Relaxed structures: Hf3TiO8

One point defect at a time was put into Hf3TiO8: O vacancy (3-fold site); O vacancy (4-fold site); Hf vacancy. The perfect cell has 24 atoms. Its lattice was held, and the atoms relaxed.

Hf3TiO8 (P-43m), relaxed in PBEsol (Quantum ESPRESSO):
{"group": "P-43m", "cell": {"a": 5.03}, "sites": [["Hf", "3c", 0, 0.5, 0.5], ["O", "4e", 0.2135, 0.2135, 0.7865], ["O", "4e", 0.2916, 0.2916, 0.2916], ["Ti", "1a", 0, 0, 0]]}

A neutral O vacancy (3-fold site) in Hf3TiO8 (P-43m), 24-atom cell, relaxed in PBEsol (Quantum ESPRESSO):
{"group": "R3m", "cell": {"a": 7.113, "c": 17.423}, "sites": [["Hf", "9b", 0.0014, 0.5007, 0.5002], ["Hf", "9b", 0.1678, 0.3356, 0.3318], ["O", "3a", 0, 0, 0.1063], ["O", "3a", 0, 0, 0.3602], ["O", "3a", 0, 0, 0.6057], ["O", "9b", 0.0373, 0.5187, 0.1359], ["O", "9b", 0.0495, 0.5247, 0.6279], ["O", "9b", 0.0558, 0.5279, 0.3809], ["O", "9b", 0.0575, 0.5288, 0.8825], ["Ti", "3a", 0, 0, 0.4981], ["Ti", "3a", 0, 0, 0.9979]]}

A neutral O vacancy (4-fold site) in Hf3TiO8 (P-43m), 24-atom cell, relaxed in PBEsol (Quantum ESPRESSO):
{"group": "R3m", "cell": {"a": 7.113, "c": 17.423}, "sites": [["Hf", "9b", 0.0025, 0.5012, 0.4993], ["Hf", "9b", 0.0038, 0.5019, 0.001], ["O", "3a", 0, 0, 0.1076], ["O", "3a", 0, 0, 0.3498], ["O", "3a", 0, 0, 0.8537], ["O", "9b", 0.0438, 0.5219, 0.8823], ["O", "9b", 0.0494, 0.5247, 0.1314], ["O", "9b", 0.0499, 0.525, 0.6307], ["O", "9b", 0.0609, 0.5305, 0.3804], ["Ti", "3a", 0, 0, 0.5079], ["Ti", "3a", 0, 0, 0.9995]]}

A neutral Hf vacancy in Hf3TiO8 (P-43m), 24-atom cell, spin-polarized, relaxed in PBEsol (Quantum ESPRESSO):
{"group": "I-4m2", "cell": {"a": 7.113, "c": 10.059}, "sites": [["Hf", "2c", 0, 0.5, 0.25], ["Hf", "8g", 0.2476, 0.2476, 0], ["O", "8i", 0, 0.1779, 0.6328], ["O", "8i", 0, 0.233, 0.1504], ["O", "8i", 0, 0.2533, 0.8948], ["O", "8i", 0, 0.3047, 0.4059], ["Ti", "4e", 0, 0, 0.228]]}
